Relaxed structures: CoPtSi2

Biaxial strain was applied to CoPtSi2 in the (001) plane. Positive strain is tensile. Indices refer to the conventional cell of the ordered crystal (P21). The atoms and the rest of the lattice relaxed, so that the only stress is the imposed one.

CoPtSi2 (P21), -1% biaxial strain in the (001) plane, relaxed in PBE (VASP):
{"group": "P2_1", "cell": {"a": 4.541, "b": 4.629, "c": 4.877, "beta": 91.4}, "sites": [["Co", "2a", 0.1614, 0.169, 0.9211], ["Pt", "2a", 0.3354, 0.8369, 0.4197], ["Si", "2a", 0.1435, 0.3391, 0.3677], ["Si", "2a", 0.3386, 0.655, 0.9252]]}

CoPtSi2 (P21), -2% biaxial strain in the (001) plane, relaxed in PBE (VASP):
{"group": "P2_1", "cell": {"a": 4.495, "b": 4.583, "c": 4.969, "beta": 91.24}, "sites": [["Co", "2a", 0.1592, 0.1679, 0.9245], ["Pt", "2a", 0.3382, 0.8367, 0.4152], ["Si", "2a", 0.14, 0.3389, 0.3651], ["Si", "2a", 0.3403, 0.6565, 0.9254]]}

CoPtSi2 (P21), -3% biaxial strain in the (001) plane, relaxed in PBE (VASP):
{"group": "P2_1", "cell": {"a": 4.449, "b": 4.536, "c": 5.102, "beta": 91.19}, "sites": [["Co", "2a", 0.1567, 0.1636, 0.9305], ["Pt", "2a", 0.345, 0.8403, 0.4026], ["Si", "2a", 0.1321, 0.3412, 0.3653], ["Si", "2a", 0.3413, 0.6549, 0.9277]]}

CoPtSi2 (P21), -3% biaxial strain in the (001) plane, other dimensions held, relaxed in PBE (VASP):
{"group": "P2_1", "cell": {"a": 4.449, "b": 4.536, "c": 4.791, "beta": 91.48}, "sites": [["Co", "2a", 0.1595, 0.1669, 0.9164], ["Pt", "2a", 0.3392, 0.8396, 0.414], ["Si", "2a", 0.1408, 0.3394, 0.3673], ["Si", "2a", 0.3388, 0.6541, 0.9226]]}
